Relaxed structures: WMoO6

In WMoO6, one O atom in 24 (next to 1 Mo) was replaced by H or N. All runs used one cell of 32 atoms, in which the atoms and the lattice relaxed.

WMoO6 (P4/n), relaxed in LAK (VASP):
{"group": "P4/n", "origin": 2, "cell": {"a": 5.184, "c": 8.209}, "sites": [["Mo", "2c", 0.25, 0.25, 0.2934], ["O", "2c", 0.25, 0.25, 0.0034], ["O", "2c", 0.25, 0.25, 0.5014], ["O", "8g", 0.0525, 0.9472, 0.7485], ["W", "2c", 0.25, 0.25, 0.7925]]}

H substituting for O (next to 1 Mo) in WMoO6 (P4/n), 1 in 24, relaxed in PBE (VASP) (doubtful: the cells may differ in a second way, such as a distortion that only some of them made, so their differences needn't come from the stated change):
{"group": "I4", "cell": {"a": 7.555, "c": 16.037}, "sites": [["H", "2a", 0, 0, 0.5068], ["Mo", "2a", 0, 0, 0.106], ["Mo", "2a", 0, 0, 0.6171], ["Mo", "4b", 0, 0.5, 0.3929], ["O", "2a", 0, 0, 0.2472], ["O", "2a", 0, 0, 0.7493], ["O", "2a", 0, 0, 0.9975], ["O", "4b", 0, 0.5, 0.0015], ["O", "4b", 0, 0.5, 0.2493], ["O", "8c", 0.0053, 0.7489, 0.8756], ["O", "8c", 0.0054, 0.7518, 0.3785], ["O", "8c", 0.0109, 0.2498, 0.1228], ["O", "8c", 0.0112, 0.2468, 0.6216], ["W", "2a", 0, 0, 0.3562], ["W", "2a", 0, 0, 0.8603], ["W", "4b", 0, 0.5, 0.1393]]}

H substituting for O (next to 1 Mo) in WMoO6 (P4/n), 1 in 24, relaxed in LAK (VASP):
{"group": "I4", "cell": {"a": 7.376, "c": 16.393}, "sites": [["H", "2a", 0, 0, 0.5083], ["Mo", "2a", 0, 0, 0.1018], ["Mo", "2a", 0, 0, 0.6131], ["Mo", "4b", 0, 0.5, 0.3973], ["O", "2a", 0, 0, 0.2453], ["O", "2a", 0, 0, 0.7495], ["O", "2a", 0, 0, 0.9974], ["O", "4b", 0, 0.5, 0.0017], ["O", "4b", 0, 0.5, 0.2498], ["O", "8c", 0.0428, 0.7527, 0.378], ["O", "8c", 0.0429, 0.7491, 0.8756], ["O", "8c", 0.0458, 0.251, 0.1225], ["O", "8c", 0.0484, 0.247, 0.6221], ["W", "2a", 0, 0, 0.3508], ["W", "2a", 0, 0, 0.8559], ["W", "4b", 0, 0.5, 0.1439]]}

N substituting for O (next to 1 Mo) in WMoO6 (P4/n), 1 in 24, spin-polarized, relaxed in PBE (VASP) (doubtful: the cells may differ in a second way, such as a distortion that only some of them made, so their differences needn't come from the stated change):
{"group": "I4", "cell": {"a": 7.561, "c": 16.257}, "sites": [["Mo", "2a", 0, 0, 0.1077], ["Mo", "2a", 0, 0, 0.6024], ["Mo", "4b", 0, 0.5, 0.3934], ["N", "2a", 0, 0, 0.4968], ["O", "2a", 0, 0, 0.0012], ["O", "2a", 0, 0, 0.2497], ["O", "2a", 0, 0, 0.7513], ["O", "4b", 0, 0.5, 0.2515], ["O", "4b", 0, 0.5, 0.4996], ["O", "8c", 0.0005, 0.7495, 0.8767], ["O", "8c", 0.0005, 0.7487, 0.3752], ["O", "8c", 0.0007, 0.751, 0.125], ["O", "8c", 0.0007, 0.7471, 0.6227], ["W", "2a", 0, 0, 0.3584], ["W", "2a", 0, 0, 0.8583], ["W", "4b", 0, 0.5, 0.1433]]}
